Relaxed structures: RuNiGe4

Films of RuNiGe4 with (11-20) faces were cut to different thicknesses. Each has the bulk's composition, and bare surfaces. Indices refer to the conventional cell of the ordered crystal (R-3m). On the cubic axes of the simpler crystal in which Ni and Ru aren't told apart, (11-20) is of the type {110}. The in-plane lattice was held at the bulk's, and all atoms relaxed.

The (11-20) surface of RuNiGe4 (R-3m), 4.1 Å film, relaxed in PBEsol (GPAW):
12
Lattice="7.1089 0.0032 0 -2.3145 6.6288 0 0 0 15.0284" pbc="T T F"
Ru 3.554 0.002 6.51
Ge 6.015 0.856 6.511
Ni -1.157 3.314 6.539
Ge -1.22 5.776 6.511
Ge 3.699 2.485 6.656
Ge 1.096 4.147 6.656
Ge 2.253 0.833 8.372
Ge 2.542 5.799 8.372
Ni 0 0 8.489
Ge -0.063 2.461 8.517
Ru 2.397 3.316 8.519
Ge 4.858 4.171 8.517

The (11-20) surface of RuNiGe4 (R-3m), 6.1 Å film, relaxed in PBEsol (GPAW):
18
Lattice="7.1089 0.0032 0 -2.3145 6.6288 0 0 0 17.0567" pbc="T T F"
Ru 3.554 0.002 6.522
Ge 5.963 0.825 6.486
Ge -1.168 5.807 6.486
Ge 3.696 2.465 6.567
Ge 1.098 4.167 6.567
Ni -1.157 3.314 6.651
Ni 0 0 8.528
Ge 2.347 0.741 8.528
Ge 0.003 2.394 8.528
Ru 2.397 3.316 8.528
Ge 4.792 4.238 8.528
Ge 2.448 5.891 8.528
Ni -1.157 3.314 10.406
Ru 3.554 0.002 10.535
Ge 3.696 2.465 10.49
Ge 1.098 4.167 10.49
Ge 5.963 0.825 10.571
Ge -1.168 5.807 10.571

The (11-20) surface of RuNiGe4 (R-3m), 8.1 Å film, relaxed in PBEsol (GPAW):
24
Lattice="7.1089 0.0032 0 -2.3145 6.6288 0 0 0 19.0851" pbc="T T F"
Ge 3.746 2.437 6.455
Ge 1.048 4.195 6.455
Ru 3.554 0.002 6.634
Ge 5.996 0.797 6.552
Ni -1.157 3.314 6.55
Ge -1.201 5.835 6.552
Ru 2.397 3.316 8.325
Ge 0.015 2.419 8.458
Ge 4.779 4.213 8.458
Ge 2.335 0.779 8.594
Ge 2.46 5.853 8.594
Ni 0 0 8.717
Ni -1.157 3.314 10.368
Ge 3.617 2.539 10.491
Ge 1.177 4.093 10.491
Ge 5.936 0.899 10.627
Ge -1.142 5.733 10.627
Ru 3.554 0.002 10.76
Ni 0 0 12.535
Ge -0.044 2.521 12.533
Ru 2.397 3.316 12.451
Ge 4.838 4.111 12.533
Ge 2.206 0.881 12.63
Ge 2.589 5.751 12.63
